Cubic Ba2LaSbS6 from first principles

Ba2LaSbS6 was modelled from Ba2BiSbS6 (Fm-3m; itself made from Ba2BiSbO6 by substitution) by replacing Bi by Sc, then replacing Sc by La.

How was it computed?
The geometry is from LDA (GPAW, 550 eV cutoff) under symmetry constraints. Single-point runs followed with PBE (VASP). Values from the machine-learned potential PET-OMAD-S follow a separate relaxation.

Computing times, on virtual CPUs of a shared server
Method | k-points | One run
LDA (GPAW) | 6×6×6 | 3.1 min on 4 CPUs
PBE (VASP) | 6×6×6 | not given
PET-OMAD-S | n/a | under 1 s on 1 CPU
One run is the wall time to compute the 10-atom cell from scratch, at fixed geometry with those k-points, plus any analysis of its bands, orbitals and charges, which differs between methods.

A machine-learned potential finds that this structure, once disturbed, distorts and gains at least 54 meV per atom. The formation energy's elemental references include the S8 molecule.

Where are the atoms?
{"space_group": "Fm-3m (No. 225)", "abc_angstrom": [10.199, 10.199, 10.199], "angles": [90, 90, 90], "sites": [["S", "24e", 0, 0, 0.238], ["Sb", "4a", 0, 0, 0], ["Ba", "8c", 0.25, 0.25, 0.25], ["La", "4b", 0, 0, 0.5]]}

La has 6 S at 2.67 Å; Sb has 6 S at 2.43 Å.

What does the calculation predict?
Property | Method and value
Band gap (eV) | LDA gives 0.23, PBE gives 0.39
Formation energy (eV/atom) | LDA gives −1.455, PET-OMAD-S gives −1.329
Volume per atom (Å³) | LDA gives 26.52, PET-OMAD-S gives 27.21
Harmonic-mean electron mass (m_e) | PBE gives 0.303
Harmonic-mean hole mass (m_e) | PBE gives 0.64

What is known of its stability?
At 0 K, PET-OMAD-S finds it unstable against strain.